Relaxed structures: MoS2

In strained MoS2, one S atom in 16 was replaced by P or I. All runs used one cell of 24 atoms, in which the atoms and the lattice normal to the strained plane relaxed.

P substituting for S in MoS2 (P63/mmc), under +1% of biaxial strain in the (0001) plane, 1 in 16, relaxed in PBE+D3(BJ) (GPAW):
{"group": "P3m1", "cell": {"a": 6.359, "c": 11.806}, "sites": [["Mo", "1a", 0, 0, 0.2512], ["Mo", "1c", "2/3", "1/3", 0.7472], ["Mo", "3d", 0.0002, 0.5001, 0.2525], ["Mo", "3d", 0.1668, 0.3337, 0.748], ["P", "1a", 0, 0, 0.6154], ["S", "1a", 0, 0, 0.8789], ["S", "1c", "2/3", "1/3", 0.1208], ["S", "1c", "2/3", "1/3", 0.3835], ["S", "3d", 0.0008, 0.5004, 0.6172], ["S", "3d", 0.1654, 0.3308, 0.3837], ["S", "3d", 0.1671, 0.3342, 0.1202], ["S", "3d", 0.5015, 0.003, 0.8793]]}

I substituting for S in MoS2 (P63/mmc), under +1% of biaxial strain in the (0001) plane, 1 in 16, relaxed in PBE+D3(BJ) (GPAW):
{"group": "P3m1", "cell": {"a": 6.359, "c": 12.32}, "sites": [["I", "1a", 0, 0, 0.5915], ["Mo", "1a", 0, 0, 0.2461], ["Mo", "1c", "2/3", "1/3", 0.7578], ["Mo", "3d", 0.1705, 0.3411, 0.7586], ["Mo", "3d", 0.5002, 0.0004, 0.2451], ["S", "1a", 0, 0, 0.8799], ["S", "1c", "2/3", "1/3", 0.1188], ["S", "1c", "2/3", "1/3", 0.3724], ["S", "3d", 0.0007, 0.5004, 0.8854], ["S", "3d", 0.1663, 0.3326, 0.119], ["S", "3d", 0.1678, 0.3356, 0.3716], ["S", "3d", 0.5, 0.0001, 0.6314]]}
